Relaxed structures: MnRh4NiGa2

In MnRh4NiGa2, one Ni atom in 4 was replaced by Fe, Co or Zn. All runs used one cell of 32 atoms, in which the atoms and the lattice relaxed.

MnRh4NiGa2 (P4/mmm), spin-polarized, relaxed in r2SCAN:
{"group": "P4/mmm", "cell": {"a": 4.227, "c": 5.974}, "sites": [["Ga", "1b", 0, 0, 0.5], ["Ga", "1c", 0.5, 0.5, 0], ["Mn", "1a", 0, 0, 0], ["Ni", "1d", 0.5, 0.5, 0.5], ["Rh", "4i", 0, 0.5, 0.2564]]}

MnRh4NiGa2 (P4/mmm), spin-polarized, relaxed in r2SCAN+rVV10:
{"group": "P4/mmm", "cell": {"a": 4.212, "c": 5.953}, "sites": [["Ga", "1b", 0, 0, 0.5], ["Ga", "1c", 0.5, 0.5, 0], ["Mn", "1a", 0, 0, 0], ["Ni", "1d", 0.5, 0.5, 0.5], ["Rh", "4i", 0, 0.5, 0.2563]]}

Fe substituting for Ni in MnRh4NiGa2 (P4/mmm), 1 in 4, spin-polarized, relaxed in r2SCAN:
{"group": "I4/mmm", "cell": {"a": 8.462, "c": 11.964}, "sites": [["Fe", "2b", 0, 0, 0.5], ["Ga", "4d", 0, 0.5, 0.25], ["Ga", "4e", 0, 0, 0.249], ["Ga", "8h", 0.2493, 0.2493, 0], ["Mn", "8f", 0.25, 0.25, 0.25], ["Ni", "2a", 0, 0, 0], ["Ni", "4c", 0, 0.5, 0], ["Rh", "16n", 0, 0.2502, 0.1218], ["Rh", "16n", 0, 0.2507, 0.3779]]}

Fe substituting for Ni in MnRh4NiGa2 (P4/mmm), 1 in 4, spin-polarized, relaxed in PBEsol:
{"group": "I4/mmm", "cell": {"a": 8.414, "c": 11.853}, "sites": [["Fe", "2b", 0, 0, 0.5], ["Ga", "4d", 0, 0.5, 0.25], ["Ga", "4e", 0, 0, 0.2486], ["Ga", "8h", 0.2487, 0.2487, 0], ["Mn", "8f", 0.25, 0.25, 0.25], ["Ni", "2a", 0, 0, 0], ["Ni", "4c", 0, 0.5, 0], ["Rh", "16n", 0, 0.2501, 0.3768], ["Rh", "16n", 0, 0.2504, 0.1234]]}

Fe substituting for Ni in MnRh4NiGa2 (P4/mmm), 1 in 4, spin-polarized, relaxed in r2SCAN+rVV10:
{"group": "I4/mmm", "cell": {"a": 8.434, "c": 11.92}, "sites": [["Fe", "2b", 0, 0, 0.5], ["Ga", "4d", 0, 0.5, 0.25], ["Ga", "4e", 0, 0, 0.249], ["Ga", "8h", 0.2492, 0.2492, 0], ["Mn", "8f", 0.25, 0.25, 0.25], ["Ni", "2a", 0, 0, 0], ["Ni", "4c", 0, 0.5, 0], ["Rh", "16n", 0, 0.2502, 0.122], ["Rh", "16n", 0, 0.2507, 0.3778]]}

Co substituting for Ni in MnRh4NiGa2 (P4/mmm), 1 in 4, spin-polarized, relaxed in r2SCAN:
{"group": "I4/mmm", "cell": {"a": 8.461, "c": 11.948}, "sites": [["Co", "2b", 0, 0, 0.5], ["Ga", "4d", 0, 0.5, 0.25], ["Ga", "4e", 0, 0, 0.25], ["Ga", "8h", 0.2496, 0.2496, 0], ["Mn", "8f", 0.25, 0.25, 0.25], ["Ni", "2a", 0, 0, 0], ["Ni", "4c", 0, 0.5, 0], ["Rh", "16n", 0, 0.2501, 0.1217], ["Rh", "16n", 0, 0.2506, 0.3779]]}

Co substituting for Ni in MnRh4NiGa2 (P4/mmm), 1 in 4, spin-polarized, relaxed in PBEsol:
{"group": "I4/mmm", "cell": {"a": 8.409, "c": 11.833}, "sites": [["Co", "2b", 0, 0, 0.5], ["Ga", "4d", 0, 0.5, 0.25], ["Ga", "4e", 0, 0, 0.2498], ["Ga", "8h", 0.2498, 0.2498, 0], ["Mn", "8f", 0.25, 0.25, 0.25], ["Ni", "2a", 0, 0, 0], ["Ni", "4c", 0, 0.5, 0], ["Rh", "16n", 0, 0.2501, 0.1233], ["Rh", "16n", 0, 0.2502, 0.3768]]}

Co substituting for Ni in MnRh4NiGa2 (P4/mmm), 1 in 4, spin-polarized, relaxed in r2SCAN+rVV10:
{"group": "I4/mmm", "cell": {"a": 8.432, "c": 11.906}, "sites": [["Co", "2b", 0, 0, 0.5], ["Ga", "4d", 0, 0.5, 0.25], ["Ga", "4e", 0, 0, 0.2501], ["Ga", "8h", 0.2496, 0.2496, 0], ["Mn", "8f", 0.25, 0.25, 0.25], ["Ni", "2a", 0, 0, 0], ["Ni", "4c", 0, 0.5, 0], ["Rh", "16n", 0, 0.2501, 0.1218], ["Rh", "16n", 0, 0.2506, 0.3778]]}

Zn substituting for Ni in MnRh4NiGa2 (P4/mmm), 1 in 4, spin-polarized, relaxed in r2SCAN:
{"group": "I4/mmm", "cell": {"a": 8.462, "c": 11.951}, "sites": [["Ga", "4d", 0, 0.5, 0.25], ["Ga", "4e", 0, 0, 0.249], ["Ga", "8h", 0.2495, 0.2495, 0], ["Mn", "8f", 0.25, 0.25, 0.25], ["Ni", "2a", 0, 0, 0], ["Ni", "4c", 0, 0.5, 0], ["Rh", "16n", 0, 0.2498, 0.1217], ["Rh", "16n", 0, 0.2523, 0.3769], ["Zn", "2b", 0, 0, 0.5]]}

Zn substituting for Ni in MnRh4NiGa2 (P4/mmm), 1 in 4, spin-polarized, relaxed in PBEsol:
{"group": "I4/mmm", "cell": {"a": 8.41, "c": 11.858}, "sites": [["Ga", "4d", 0, 0.5, 0.25], ["Ga", "4e", 0, 0, 0.2486], ["Ga", "8h", 0.2488, 0.2488, 0], ["Mn", "8f", 0.25, 0.25, 0.25], ["Ni", "2a", 0, 0, 0], ["Ni", "4c", 0, 0.5, 0], ["Rh", "16n", 0, 0.2499, 0.1231], ["Rh", "16n", 0, 0.2519, 0.3759], ["Zn", "2b", 0, 0, 0.5]]}

Zn substituting for Ni in MnRh4NiGa2 (P4/mmm), 1 in 4, spin-polarized, relaxed in r2SCAN+rVV10:
{"group": "I4/mmm", "cell": {"a": 8.432, "c": 11.913}, "sites": [["Ga", "4d", 0, 0.5, 0.25], ["Ga", "4e", 0, 0, 0.2491], ["Ga", "8h", 0.2495, 0.2495, 0], ["Mn", "8f", 0.25, 0.25, 0.25], ["Ni", "2a", 0, 0, 0], ["Ni", "4c", 0, 0.5, 0], ["Rh", "16n", 0, 0.2498, 0.1218], ["Rh", "16n", 0, 0.2523, 0.3769], ["Zn", "2b", 0, 0, 0.5]]}
